Relaxed structures from a DFT study of Zn on Al's site in Y3Al5O12 (Ia-3d)

They can include metastable forms and reference structures, such as a clean host or a free molecule. Learned potentials proposed many of the starting structures, and made any amorphous part.

A periodic cell (Al39O96Y24Zn, atomic moments summing to 0.9 μB), relaxed in r2SCAN:
160
Lattice="0 0 -12.0104 0 12.0104 0 12.0104 0 0" pbc="T T T"
Al 3.007 10.51 -12.007
O 5.394 1.782 -11.635
O 6.606 4.217 -11.639
O 0.599 7.794 -11.645
O 11.4 10.222 -11.644
O 7.802 0.37 -11.421
O 4.217 5.642 -11.409
O 10.218 6.377 -11.408
O 1.784 11.634 -11.406
O 9.618 2.636 -10.796
O 2.372 3.412 -10.803
O 8.401 8.641 -10.796
O 3.61 9.383 -10.786
Y 0.002 3.005 -10.512
Al 6.001 3 -10.507
Y 6.009 9.008 -10.518
Al 11.998 9.003 -10.514
O 5.729 11.343 -10.306
O 11.645 0.602 -10.222
O 0.358 5.407 -10.225
O 6.372 6.607 -10.224
O 3.276 1.296 -9.681
O 8.635 4.79 -9.613
O 2.628 7.211 -9.621
O 9.372 10.798 -9.611
O 7.224 2.398 -9.385
O 4.789 3.612 -9.375
O 10.788 8.4 -9.378
O 1.201 9.596 -9.38
Zn 4.504 0.001 -9
Y 7.496 0.004 -9.004
Al 10.509 0 -9.009
Al 2.99 3.038 -9.014
Al 9.006 3.002 -9.009
Al 1.492 6.006 -9.008
Y 4.503 6.008 -9.008
Al 7.503 6.006 -9.007
Y 10.501 6.007 -9.008
Al 2.985 8.976 -9.001
Al 9.004 9.009 -9.007
Y 1.511 12.002 -9.009
O 1.208 2.411 -8.64
O 10.793 3.609 -8.638
O 4.788 8.402 -8.639
O 7.221 9.616 -8.634
O 9.374 1.214 -8.406
O 2.629 4.801 -8.394
O 8.633 7.221 -8.402
O 3.277 10.709 -8.334
O 6.372 5.405 -7.791
O 0.357 6.603 -7.793
O 11.644 11.407 -7.794
O 5.733 0.675 -7.707
Y 6.019 2.998 -7.496
Al 12.003 3.004 -7.504
Y 0.001 9.004 -7.504
Al 6.001 9.014 -7.508
O 3.613 2.629 -7.23
O 8.403 3.371 -7.221
O 2.368 8.594 -7.212
O 9.615 9.376 -7.22
O 1.785 0.375 -6.613
O 10.218 5.633 -6.608
O 4.217 6.369 -6.607
O 7.804 11.64 -6.595
O 11.402 1.788 -6.373
O 0.6 4.215 -6.373
O 6.606 7.796 -6.376
O 5.399 10.232 -6.378
Al 0.002 0.001 -6.006
Al 6.022 0.008 -5.971
Al 3.008 1.499 -6.011
Y 9.005 1.505 -6.002
Y 3.001 4.5 -5.999
Al 9.004 4.502 -6.003
Al 6.002 6.006 -6.005
Al 12.007 6.001 -6.003
Al 2.998 7.493 -5.996
Y 9.004 7.503 -6.005
Y 2.995 10.498 -6.013
Al 9.017 10.506 -6.002
O 6.638 1.797 -5.592
O 5.401 4.215 -5.634
O 11.405 7.789 -5.636
O 0.605 10.224 -5.638
O 4.219 0.369 -5.398
O 7.789 5.634 -5.401
O 1.783 6.362 -5.392
O 10.227 11.642 -5.398
O 2.402 2.63 -4.794
O 9.612 3.373 -4.787
O 3.607 8.637 -4.794
O 8.408 9.375 -4.791
Y 0.004 3.003 -4.501
Al 6.01 3.013 -4.49
Al 0.003 9.006 -4.508
Y 6.006 9.004 -4.506
O 0.373 0.606 -4.219
O 11.638 5.395 -4.216
O 5.635 6.609 -4.218
O 6.38 11.398 -4.206
O 8.651 1.216 -3.6
O 3.374 4.79 -3.607
O 9.378 7.218 -3.612
O 2.635 10.794 -3.604
O 4.79 2.403 -3.366
O 7.224 3.617 -3.359
O 1.218 8.404 -3.375
O 10.799 9.611 -3.375
Al 1.504 0 -3.004
Y 4.503 0.001 -3.003
Al 7.516 0.002 -3.001
Y 10.519 -0.001 -3.001
Al 3.005 3.003 -3.004
Al 9.011 3.007 -2.998
Y 1.501 6.005 -3.005
Al 4.504 6.006 -3.003
Y 7.505 6.006 -3.003
Al 10.509 6.006 -3.004
Al 3.005 9.008 -3.004
Al 9.011 9.005 -3.006
O 10.799 2.4 -2.631
O 1.219 3.607 -2.633
O 7.223 8.396 -2.643
O 4.79 9.61 -2.638
O 2.635 1.217 -2.403
O 9.379 4.794 -2.393
O 3.372 7.221 -2.4
O 8.649 10.795 -2.403
O 6.378 0.616 -1.797
O 5.634 5.402 -1.787
O 11.639 6.614 -1.791
O 0.373 11.405 -1.788
Al 0.004 3.006 -1.5
Y 6.005 3.009 -1.497
Y 0.003 9.008 -1.506
Al 6.008 9 -1.514
O 8.408 2.636 -1.213
O 3.606 3.374 -1.213
O 9.612 8.638 -1.218
O 2.401 9.379 -1.214
O 10.227 0.371 -0.606
O 1.784 5.647 -0.614
O 7.789 6.376 -0.604
O 4.218 11.643 -0.608
O 0.605 1.788 -0.369
O 11.406 4.221 -0.37
O 5.401 7.797 -0.371
O 6.635 10.219 -0.408
Y 2.992 1.51 -0.001
Al 9.017 1.506 -0.002
Al 2.999 4.518 -0.01
Y 9.004 4.507 -0.001
Al 6.002 6.006 -0.001
Al 12.007 6.009 -0.005
Y 3.002 7.512 -0.003
Al 9.003 7.509 -0.003
Y 9.007 10.508 -0.004
Al 0.002 12.009 0
Al 6.018 12.009 -0.034

A periodic cell (Al39O96Y24Zn, charge +2, atomic moments summing to 0.9 μB), relaxed in r2SCAN:
160
Lattice="0 0 -12.0104 0 12.0104 0 12.0104 0 0" pbc="T T T"
Al 8.962 1.492 -12.005
Al 3.016 4.478 -11.987
Al 3.018 10.512 -11.996
Al 11.995 12.005 -12.002
O 5.414 1.829 -11.742
O 6.604 4.229 -11.641
O 0.591 7.769 -11.649
O 11.401 10.22 -11.641
O 7.705 0.355 -11.392
O 4.216 5.622 -11.381
O 10.225 6.358 -11.407
O 1.822 11.673 -11.355
O 9.606 2.614 -10.799
O 2.495 3.255 -10.762
O 8.382 8.621 -10.804
O 3.647 9.399 -10.77
Al 5.993 2.998 -10.537
Y 12 2.974 -10.534
Y 6.012 8.84 -10.526
Al 11.971 8.976 -10.526
O 5.219 11.769 -10.269
O 11.645 0.596 -10.217
O 0.378 5.369 -10.22
O 6.367 6.597 -10.226
O 4.096 0.499 -10.102
O 8.65 4.785 -9.61
O 2.624 7.22 -9.636
O 9.36 10.798 -9.627
O 7.228 2.412 -9.417
O 4.76 3.543 -9.377
O 10.76 8.384 -9.389
O 1.17 9.559 -9.398
Y 7.544 0.082 -8.999
Al 9.021 3.009 -9.019
Al 1.468 6.049 -9.013
Y 4.505 6.035 -8.986
Al 7.509 5.987 -9.01
Y 10.495 5.999 -9.017
Al 2.942 8.948 -8.996
Al 8.994 9.012 -9.022
Y 1.462 11.929 -8.979
Al 10.505 11.993 -9.019
Al 2.965 3.213 -8.944
O 1.305 2.35 -8.672
O 10.831 3.559 -8.658
O 7.144 9.697 -8.718
O 4.781 8.39 -8.633
O 9.373 1.202 -8.415
O 2.616 4.869 -8.375
O 8.599 7.237 -8.414
O 3.103 10.651 -8.277
Zn 4.62 11.565 -8.112
O 6.364 5.398 -7.804
O 0.336 6.616 -7.798
O 11.644 11.386 -7.809
O 5.882 0.748 -7.682
Al 0.042 2.971 -7.526
Y 6.049 3.014 -7.501
Al 6.024 8.994 -7.525
Y 11.983 8.972 -7.507
O 3.578 2.589 -7.288
O 8.412 3.362 -7.236
O 2.337 8.548 -7.194
O 9.583 9.372 -7.233
O 1.761 0.368 -6.605
O 10.218 5.627 -6.626
O 4.227 6.367 -6.6
O 7.844 11.635 -6.57
O 5.398 10.275 -6.472
O 11.417 1.773 -6.397
O 0.622 4.2 -6.4
O 6.612 7.807 -6.377
Al 11.999 -0.001 -5.992
Al 2.99 1.488 -6.023
Y 9.039 1.503 -5.995
Y 3.011 4.504 -5.971
Al 9.008 4.497 -6.013
Al 6.006 6.005 -6.001
Al 12.003 5.988 -6.009
Al 2.999 7.474 -5.981
Y 9.005 7.493 -6.002
Al 9.036 10.494 -5.983
Al 6.118 0.058 -5.931
Y 2.871 10.449 -5.926
O 6.673 1.817 -5.556
O 5.391 4.213 -5.646
O 11.389 7.778 -5.63
O 0.579 10.211 -5.633
O 4.226 0.35 -5.461
O 7.787 5.629 -5.413
O 1.783 6.341 -5.385
O 10.246 11.631 -5.389
O 2.411 2.63 -4.811
O 9.618 3.372 -4.794
O 3.609 8.626 -4.781
O 8.408 9.367 -4.777
Al 6.013 3.034 -4.489
Y 11.999 3.004 -4.514
Y 6.008 9.008 -4.503
Al 11.988 8.991 -4.495
O 0.364 0.605 -4.213
O 11.631 5.387 -4.228
O 5.642 6.62 -4.216
O 6.386 11.38 -4.23
O 8.661 1.208 -3.616
O 3.376 4.8 -3.626
O 9.37 7.216 -3.595
O 2.617 10.793 -3.6
O 4.783 2.408 -3.386
O 7.229 3.639 -3.366
O 1.213 8.404 -3.373
O 10.786 9.611 -3.359
Y 4.498 0.005 -3.069
Al 3.001 3.024 -3.035
Al 9.009 3.002 -3.003
Y 1.491 5.993 -3.004
Al 4.499 6.02 -3.006
Y 7.51 6.01 -2.998
Al 10.506 5.993 -3.004
Al 2.997 9.001 -2.982
Al 9.001 9.003 -2.99
Al 1.485 12.009 -3.001
Al 7.529 12.005 -3.035
Y 10.512 12.008 -2.985
O 1.211 3.606 -2.654
O 10.789 2.39 -2.638
O 7.204 8.43 -2.615
O 4.78 9.623 -2.643
O 2.63 1.225 -2.439
O 9.379 4.781 -2.387
O 3.357 7.218 -2.385
O 8.625 10.793 -2.374
O 6.376 0.613 -1.865
O 5.623 5.398 -1.793
O 11.645 6.593 -1.789
O 0.377 11.413 -1.763
Al 12.004 3.002 -1.521
Y 6.002 3.056 -1.533
Al 5.975 9.027 -1.492
Y 12.008 8.998 -1.504
O 8.379 2.622 -1.217
O 3.587 3.394 -1.245
O 9.612 8.635 -1.203
O 2.396 9.377 -1.191
O 4.196 11.65 -0.698
O 10.188 0.359 -0.573
O 1.79 5.601 -0.574
O 7.786 6.367 -0.608
O 0.606 1.778 -0.392
O 11.404 4.196 -0.366
O 5.388 7.766 -0.394
O 6.499 10.247 -0.279
Al 5.985 0.066 -0.174
Y 2.976 1.492 -0.181
Y 9.006 4.493 -0.011
Al 5.997 5.982 -0.018
Al 12.009 5.982 -0.003
Y 2.98 7.493 0
Al 9.01 7.487 -0.005
Y 8.991 10.493 0.001

A periodic cell (Al19O48Y12Zn, charge +2, net moment 1 μB), relaxed in HSE06:
80
Lattice="6.0052 6.0052 -6.0052 6.0052 6.0052 6.0052 6.0052 -6.0052 -6.0052" pbc="T T T"
Al 12.003 0.006 -11.991
O 11.663 0.621 -10.208
Al 10.512 0.014 -9.016
Al 9.022 3.014 -8.989
O 13.29 2.401 -8.655
O 9.364 1.208 -8.396
Al 12.022 3.008 -7.513
O 8.415 3.372 -7.201
O 7.857 -0.391 -6.52
O 6.621 -4.192 -6.39
O 11.412 1.768 -6.407
O 12.527 4.236 -6.308
Al 9.059 -1.528 -5.951
Al 11.996 -0.01 -6.007
Y 9.024 1.504 -5.988
Al 9.025 4.519 -5.994
Y 15.014 4.507 -5.958
Al 6.125 0.049 -5.921
O 6.668 1.812 -5.555
O 10.25 -0.374 -5.356
O 7.827 5.685 -5.359
O 13.711 6.334 -5.366
O 14.407 2.636 -4.816
O 9.66 3.405 -4.77
O 8.515 -2.757 -4.744
Y 5.993 -3.022 -4.52
Y 12.021 2.846 -4.525
Al 5.98 3.022 -4.501
O 11.214 5.781 -4.258
O 6.394 -0.645 -4.213
O 12.371 0.611 -4.205
O 10.125 6.489 -4.095
O 8.664 1.222 -3.628
O 15.376 4.824 -3.633
O 4.758 2.409 -3.388
O 7.188 3.61 -3.378
O 13.229 8.433 -3.396
Y 4.486 0.023 -3.074
Y 10.522 0.045 -2.954
Al 7.5 0.058 -3.036
Al 8.956 2.959 -2.983
Al 15.008 3.047 -3.043
Y 7.477 5.946 -2.967
Y 13.555 6.093 -2.987
Al 8.965 -2.776 -2.923
O 4.82 -2.416 -2.662
O 13.144 3.714 -2.73
O 10.792 2.392 -2.629
O 2.596 1.258 -2.438
O 8.616 -1.12 -2.346
O 9.115 4.658 -2.246
Zn 10.644 5.548 -2.092
O 6.342 0.638 -1.869
O 5.643 5.394 -1.81
O 11.907 6.745 -1.666
Y 5.979 3.039 -1.531
Al 12.03 3.005 -1.531
Y 12.054 9.022 -1.487
O 9.579 8.619 -1.262
O 8.321 2.55 -1.177
O 3.559 3.401 -1.25
O 4.192 -0.349 -0.71
O 10.2 0.362 -0.559
O 7.769 6.378 -0.591
O 11.414 4.259 -0.445
Al 5.984 0.063 -0.178
Y 2.979 1.494 -0.18
Al 8.963 1.472 0.039
Al 9.003 7.493 -0.016
Y 8.872 4.449 0.083
O 5.409 1.836 0.272
O 6.582 4.229 0.377
O 11.396 10.225 0.356
O 10.231 6.349 0.553
O 9.609 2.62 1.224
Al 5.975 2.997 1.492
O 8.642 4.802 2.418
O 4.761 3.558 2.663
Al 7.498 6.003 3.012
O 6.373 5.424 4.234

A periodic cell (Al19O48Y12Zn, net moment 1 μB), relaxed in HSE06:
80
Lattice="6.0052 6.0052 -6.0052 6.0052 6.0052 6.0052 6.0052 -6.0052 -6.0052" pbc="T T T"
O 11.652 0.604 -10.226
Al 10.53 -0.004 -9.011
O 13.204 2.421 -8.637
O 9.393 1.212 -8.416
Al 11.997 3.009 -7.505
O 8.408 3.37 -7.218
O 7.811 -0.36 -6.604
O 6.611 -4.219 -6.374
O 11.397 1.799 -6.368
O 12.631 4.214 -6.386
Al 9.023 -1.497 -6.017
Al 6.02 -0.051 -5.951
Y 9.021 1.503 -6.021
Al 9.015 4.505 -6.004
Y 15.019 4.501 -6.02
O 6.58 1.771 -5.695
O 10.232 -0.36 -5.411
O 7.789 5.625 -5.418
O 13.836 6.366 -5.414
O 8.378 -2.591 -4.806
O 14.424 2.64 -4.802
O 9.616 3.375 -4.787
Y 6.005 -3.017 -4.502
Al 5.983 2.984 -4.525
Y 12.028 2.997 -4.503
O 11.786 5.346 -4.257
O 6.367 -0.607 -4.199
O 12.377 0.606 -4.217
O 9.255 7.29 -3.696
O 8.636 1.205 -3.63
O 15.4 4.787 -3.605
O 4.789 2.378 -3.38
O 7.199 3.566 -3.398
O 13.223 8.396 -3.369
Zn 10.465 5.966 -3.087
Al 8.992 -2.991 -3.021
Y 4.493 -0.014 -2.991
Al 7.509 -0.003 -2.999
Y 10.509 0.013 -3.019
Al 3.01 2.991 -3.004
Al 8.989 2.988 -3.001
Y 7.523 6.017 -3.001
Y 13.554 5.988 -3.022
O 4.783 -2.394 -2.638
O 10.799 2.401 -2.64
O 13.24 3.595 -2.629
O 8.653 -1.205 -2.401
O 2.637 1.206 -2.404
O 9.254 4.734 -2.313
O 6.37 0.598 -1.795
O 5.653 5.401 -1.793
O 11.73 6.63 -1.728
Y 6.013 2.997 -1.513
Al 12.018 2.997 -1.507
Y 12.023 9.094 -1.531
O 8.385 2.592 -1.216
O 3.623 3.362 -1.214
O 9.628 8.635 -1.229
O 4.226 -0.365 -0.59
O 10.24 0.36 -0.617
O 7.79 6.389 -0.593
O 11.421 4.212 -0.373
Al 0.007 0.004 0.001
Al 6.035 0.006 -0.017
Y 2.999 1.507 0.02
Al 9.032 1.494 -0.008
Y 8.99 4.498 -0.021
Al 6.012 6.008 -0.006
Al 9.023 7.504 -0.009
O 5.418 1.78 0.364
O 6.613 4.21 0.357
O 11.404 10.217 0.357
O 10.225 6.355 0.597
O 9.619 2.639 1.201
Al 6.012 2.995 1.491
O 8.633 4.786 2.402
O 4.799 3.614 2.621
Al 9.011 3 2.993
Al 7.508 6.007 2.994
O 6.37 5.397 4.205

A periodic cell (Al19O48Y12Zn, charge -1), relaxed in HSE06:
80
Lattice="6.0052 6.0052 -6.0052 6.0052 6.0052 6.0052 6.0052 -6.0052 -6.0052" pbc="T T T"
O 11.642 0.594 -10.228
Al 10.511 -0.001 -9.009
O 13.193 2.412 -8.648
O 9.38 1.22 -8.417
Al 11.995 2.998 -7.511
O 8.413 3.363 -7.218
O 7.826 -0.363 -6.595
O 6.602 -4.215 -6.368
O 11.39 1.804 -6.361
O 12.647 4.204 -6.419
Al 9.024 -1.497 -6.009
Al 6.028 0.016 -6.004
Al 12.011 0.008 -6.003
Y 9.002 1.499 -6.003
Al 9.009 4.502 -6.003
Y 15.012 4.503 -6.012
Al 12.036 5.988 -6.007
O 6.641 1.8 -5.593
O 10.23 -0.362 -5.395
O 7.785 5.624 -5.42
O 13.833 6.367 -5.416
O 8.374 -2.589 -4.804
O 14.417 2.643 -4.795
O 9.598 3.37 -4.784
Y 6.011 -2.999 -4.509
Al 5.989 3.006 -4.502
Y 12.011 3.045 -4.506
O 11.779 5.31 -4.286
O 6.365 -0.597 -4.21
O 12.374 0.6 -4.211
O 9.239 7.288 -3.698
O 8.65 1.209 -3.601
O 15.383 4.787 -3.597
O 4.783 2.393 -3.365
O 7.187 3.59 -3.366
O 13.235 8.423 -3.386
Al 8.985 -3 -3.021
Y 4.5 0.002 -3.003
Al 7.507 0.001 -3.004
Y 10.513 -0.001 -3.002
Al 3.002 3 -2.995
Al 8.984 3.002 -2.986
Y 7.532 6.001 -3.002
Zn 10.51 6.006 -3.003
Y 13.485 6.007 -3
O 4.785 -2.392 -2.643
O 10.795 2.402 -2.635
O 13.234 3.589 -2.622
O 8.648 -1.207 -2.406
O 2.639 1.208 -2.404
O 9.24 4.723 -2.308
O 6.366 0.596 -1.795
O 5.635 5.412 -1.783
O 11.778 6.701 -1.719
Y 6.009 2.999 -1.502
Al 12.01 3.005 -1.501
Y 12.011 8.964 -1.499
O 8.373 2.59 -1.202
O 3.623 3.358 -1.2
O 9.596 8.638 -1.224
O 4.219 -0.371 -0.6
O 10.231 0.362 -0.611
O 7.783 6.388 -0.587
O 11.421 4.224 -0.369
Y 3.003 1.504 0.041
Al 9.025 1.498 0.003
Y 9.009 4.505 -0.046
Al 9.01 7.507 -0.002
Al 12.012 12.001 -0.004
O 5.416 1.779 0.368
O 6.603 4.214 0.36
O 11.39 10.207 0.353
O 10.223 6.374 0.601
O 9.629 2.649 1.198
Al 6.005 3 1.499
O 8.644 4.798 2.401
O 4.791 3.602 2.633
Al 9.008 3.006 2.993
Al 7.507 6.005 3.001
O 6.37 5.404 4.209

A periodic cell (Al19O48Y12Zn, net moment 1 μB), relaxed in HSE06:
80
Lattice="6.0052 6.0052 -6.0052 6.0052 6.0052 6.0052 6.0052 -6.0052 -6.0052" pbc="T T T"
O 11.65 0.606 -10.224
Al 10.529 0 -9.009
O 13.198 2.437 -8.62
O 9.392 1.216 -8.413
Al 11.986 3.02 -7.492
O 8.413 3.37 -7.214
O 7.82 -0.359 -6.604
O 6.61 -4.216 -6.367
O 11.396 1.797 -6.365
O 12.598 4.228 -6.342
Al 9.024 -1.496 -6.009
Al 6.025 -0.037 -5.974
Y 9.016 1.507 -6.006
Al 9.019 4.506 -5.999
Y 15.019 4.498 -6.008
Al 6.01 6.005 -6.002
O 6.591 1.776 -5.674
O 10.233 -0.359 -5.403
O 7.785 5.621 -5.42
O 13.826 6.365 -5.409
O 8.375 -2.588 -4.799
O 14.419 2.636 -4.799
O 9.622 3.377 -4.779
Y 6.005 -3.005 -4.493
Al 5.98 2.985 -4.522
Y 12.026 2.958 -4.489
O 6.368 -0.602 -4.205
O 12.369 0.608 -4.209
O 11.757 5.368 -4.246
O 9.238 7.285 -3.699
O 8.64 1.205 -3.624
O 15.397 4.789 -3.6
O 4.782 2.381 -3.377
O 7.193 3.568 -3.394
O 13.231 8.412 -3.376
Al 8.984 -2.989 -3.016
Y 4.496 -0.001 -3.003
Al 7.508 0 -3.003
Y 10.497 0.001 -3.005
Al 3.007 2.995 -2.999
Al 8.984 2.989 -2.992
Y 7.519 6.006 -3.003
Zn 10.459 6.004 -3.006
Y 13.554 6.005 -3.005
O 4.781 -2.382 -2.631
O 10.799 2.397 -2.63
O 13.232 3.598 -2.632
O 8.642 -1.205 -2.384
O 2.631 1.209 -2.405
O 9.237 4.726 -2.308
O 6.368 0.602 -1.801
O 5.645 5.4 -1.789
O 11.754 6.641 -1.76
Y 6.005 3.005 -1.513
Al 12.016 3.002 -1.497
Y 12.026 9.057 -1.521
O 8.376 2.589 -1.209
O 3.617 3.365 -1.209
O 9.623 8.634 -1.228
O 4.222 -0.354 -0.588
O 10.233 0.36 -0.605
O 7.785 6.39 -0.587
O 11.422 4.216 -0.367
Al 6.025 0.034 -0.032
Y 2.99 1.509 0.023
Al 9.025 1.496 0.001
Y 8.993 4.497 -0.025
Al 6.01 6.006 -0.006
Al 9.019 7.504 -0.009
O 5.417 1.789 0.365
O 6.61 4.216 0.36
O 11.396 10.214 0.356
O 10.227 6.359 0.587
O 9.622 2.641 1.206
Al 6.011 3.003 1.494
O 8.636 4.796 2.402
O 4.793 3.609 2.627
Al 9.012 3.01 2.996
Al 7.504 6.006 3.001
O 6.364 5.398 4.206

A periodic cell (Al19O48Y12Zn, charge +1, net moment 2 μB), relaxed in HSE06:
80
Lattice="6.0052 6.0052 -6.0052 6.0052 6.0052 6.0052 6.0052 -6.0052 -6.0052" pbc="T T T"
O 11.631 0.615 -10.216
Al 10.501 0.005 -9.004
O 13.215 2.409 -8.647
O 9.358 1.202 -8.397
Al 11.996 2.998 -7.516
O 8.396 3.371 -7.212
O 7.782 -0.37 -6.591
O 6.611 -4.206 -6.381
O 11.394 1.791 -6.372
O 12.644 4.207 -6.422
Al 6.005 -5.991 -5.999
Al 9.018 -1.509 -6.003
Al 12.001 -0.002 -5.998
Y 9.013 1.507 -6.009
Al 9.002 4.509 -6.002
Y 15.015 4.516 -6.004
Al 6.018 -0.029 -5.917
O 6.61 1.787 -5.641
O 10.211 -0.365 -5.397
O 7.803 5.66 -5.39
O 13.827 6.387 -5.436
O 8.445 -2.686 -4.783
O 14.417 2.644 -4.795
O 9.606 3.393 -4.78
Y 5.984 -3.028 -4.501
Al 5.996 3 -4.502
Y 12.046 2.991 -4.523
O 11.806 5.314 -4.311
O 6.383 -0.63 -4.186
O 12.373 0.603 -4.212
O 8.642 1.208 -3.614
O 15.379 4.801 -3.62
O 9.331 7.29 -3.599
O 4.79 2.397 -3.366
O 7.208 3.602 -3.367
O 13.203 8.371 -3.349
Zn 10.533 5.886 -3.133
Y 13.542 5.968 -3.057
Al 8.995 -2.936 -2.954
Y 4.5 -0.022 -2.993
Al 7.511 0.008 -2.99
Y 10.52 0.021 -3.001
Al 8.99 2.97 -3.026
Y 7.457 6.02 -2.98
Al 15.006 8.995 -2.998
O 10.795 2.431 -2.65
O 4.777 -2.407 -2.644
O 13.237 3.602 -2.628
O 8.655 -1.189 -2.389
O 2.639 1.208 -2.409
O 9.259 4.802 -2.322
O 6.369 0.622 -1.801
O 5.63 5.402 -1.79
O 11.695 6.637 -1.709
Y 6.003 3.001 -1.495
Al 12.006 3.018 -1.505
Y 12.033 9.091 -1.494
O 8.411 2.648 -1.227
O 3.603 3.378 -1.226
O 9.622 8.635 -1.212
O 4.214 -0.37 -0.612
O 10.237 0.376 -0.618
O 7.778 6.387 -0.584
O 11.406 4.221 -0.356
Y 2.979 1.487 -0.115
Al 6.037 -0.006 -0.044
Al 9.03 1.514 -0.018
Y 8.981 4.508 0.033
Al 9.01 7.506 0.005
O 5.381 1.771 0.377
O 6.599 4.202 0.374
O 11.413 10.233 0.376
O 10.224 6.366 0.609
O 9.606 2.636 1.215
Al 5.99 2.985 1.51
O 8.632 4.784 2.4
O 4.798 3.62 2.656
Al 7.505 6.001 2.994
Al 9.015 9.011 2.988
O 6.384 5.41 4.224

A periodic cell (Al19O48Y12Zn, charge +3), relaxed in HSE06:
80
Lattice="6.0052 6.0052 -6.0052 6.0052 6.0052 6.0052 6.0052 -6.0052 -6.0052" pbc="T T T"
O 11.689 0.615 -10.211
Al 10.534 0.009 -9.02
Al 9.043 3.013 -8.992
O 13.298 2.41 -8.645
O 9.398 1.212 -8.39
Al 12.02 3.012 -7.51
O 8.438 3.363 -7.199
O 7.883 -0.366 -6.537
O 6.628 -4.217 -6.393
O 11.407 1.772 -6.403
O 12.51 4.251 -6.3
Al 9.071 4.527 -6.055
Al 9.07 -1.521 -5.953
Al 11.985 -0.018 -6
Y 9.051 1.504 -5.985
Y 15.014 4.499 -5.966
Al 17.973 6.022 -5.984
Al 6.161 0.065 -5.924
O 6.674 1.817 -5.573
O 13.686 6.323 -5.355
O 10.248 -0.369 -5.343
O 7.913 5.677 -5.323
O 8.51 -2.751 -4.757
O 14.417 2.634 -4.824
O 9.741 3.523 -4.747
Y 6.011 -3.019 -4.517
Y 12.07 2.816 -4.527
Al 6.003 3.029 -4.503
O 6.42 -0.63 -4.231
O 12.374 0.593 -4.2
O 10.705 5.682 -4.175
O 9.758 6.477 -4.168
O 8.691 1.261 -3.645
O 15.4 4.826 -3.649
O 4.768 2.412 -3.403
O 7.202 3.598 -3.364
O 13.251 8.436 -3.393
Y 4.501 0.031 -3.114
Al 7.525 0.081 -3.063
Al 15.027 3.058 -3.063
Y 13.611 6.105 -2.973
Al 8.965 -2.767 -2.928
Y 10.532 0.052 -2.949
Al 8.958 2.976 -2.935
Y 7.477 5.959 -2.915
O 4.832 -2.405 -2.667
O 13.153 3.73 -2.737
O 10.802 2.402 -2.627
O 2.598 1.274 -2.469
O 8.623 -1.103 -2.358
O 9.096 4.666 -2.192
O 6.361 0.664 -1.905
Zn 10.668 5.448 -1.93
O 5.639 5.388 -1.796
O 11.902 6.731 -1.727
Y 5.982 3.026 -1.522
Al 12.059 2.985 -1.538
Y 12.054 9.017 -1.496
O 3.579 3.417 -1.26
O 9.584 8.624 -1.264
O 8.312 2.537 -1.16
O 4.212 -0.323 -0.757
O 10.191 0.362 -0.551
O 7.753 6.381 -0.569
O 11.463 4.245 -0.448
Al 6.012 0.069 -0.251
Y 2.958 1.524 -0.242
Al 9.008 7.49 -0.027
Al 8.954 1.464 0.058
Y 8.82 4.435 0.122
O 5.403 1.762 0.329
O 6.56 4.206 0.383
O 11.425 10.239 0.358
O 10.245 6.334 0.503
O 9.62 2.612 1.23
Al 5.976 2.969 1.504
O 8.649 4.803 2.424
O 4.76 3.545 2.659
Al 7.506 6.002 3.013
O 6.395 5.43 4.254

A periodic cell (Al19O48Y12Zn, charge +2, net moment 1 μB), relaxed in DD-RSH-CAM:
80
Lattice="6.0052 6.0052 -6.0052 6.0052 6.0052 6.0052 6.0052 -6.0052 -6.0052" pbc="T T T"
Al 12.003 0.004 -11.991
O 11.657 0.606 -10.208
Al 10.506 0.014 -9.017
Al 9.02 3.018 -8.99
O 13.281 2.426 -8.665
O 9.364 1.21 -8.412
Al 12.019 3.009 -7.514
O 8.426 3.373 -7.203
O 7.864 -0.385 -6.494
O 6.61 -4.191 -6.385
O 11.423 1.771 -6.407
O 12.521 4.232 -6.315
Al 11.991 -0.007 -6.005
Y 9.021 1.512 -5.982
Al 9.024 4.517 -5.993
Y 15.016 4.504 -5.957
Al 9.061 -1.525 -5.949
Al 6.13 0.058 -5.923
O 6.651 1.819 -5.552
O 10.25 -0.368 -5.37
O 7.832 5.688 -5.37
O 13.726 6.33 -5.384
O 14.417 2.637 -4.814
O 9.639 3.406 -4.768
O 8.528 -2.753 -4.746
Y 5.989 -3.016 -4.527
Y 12.026 2.846 -4.531
Al 5.975 3.023 -4.499
O 11.282 5.759 -4.258
O 6.385 -0.622 -4.215
O 12.368 0.604 -4.199
O 10.204 6.436 -4.078
O 8.657 1.231 -3.61
O 15.373 4.824 -3.62
O 4.756 2.424 -3.381
O 7.173 3.599 -3.371
O 13.227 8.449 -3.397
Y 4.487 0.022 -3.076
Al 7.497 0.062 -3.038
Y 10.515 0.059 -2.952
Al 8.946 2.967 -2.979
Al 15.007 3.047 -3.039
Y 7.457 5.924 -2.965
Y 13.559 6.103 -2.994
Al 8.958 -2.76 -2.925
O 4.818 -2.43 -2.663
O 13.145 3.694 -2.729
O 10.793 2.412 -2.632
O 8.62 -1.109 -2.368
O 2.6 1.252 -2.446
O 9.099 4.662 -2.248
Zn 10.666 5.507 -2.09
O 6.339 0.621 -1.868
O 5.633 5.405 -1.811
O 11.918 6.731 -1.661
Y 5.979 3.035 -1.519
Al 12.035 2.999 -1.532
Y 12.054 9.011 -1.491
O 9.553 8.622 -1.264
O 8.329 2.55 -1.174
O 3.549 3.4 -1.244
O 4.193 -0.349 -0.689
O 7.761 6.381 -0.58
O 10.199 0.362 -0.547
O 11.428 4.265 -0.469
Al 5.991 0.059 -0.179
Y 2.976 1.493 -0.185
Al 8.965 1.475 0.036
Al 8.995 7.496 -0.019
Y 8.854 4.449 0.083
O 5.423 1.831 0.279
O 6.565 4.23 0.379
O 11.407 10.224 0.354
O 10.218 6.347 0.528
O 9.597 2.625 1.22
Al 5.973 2.997 1.492
O 8.64 4.809 2.429
O 4.761 3.54 2.664
Al 7.495 6.005 3.013
O 6.368 5.441 4.232
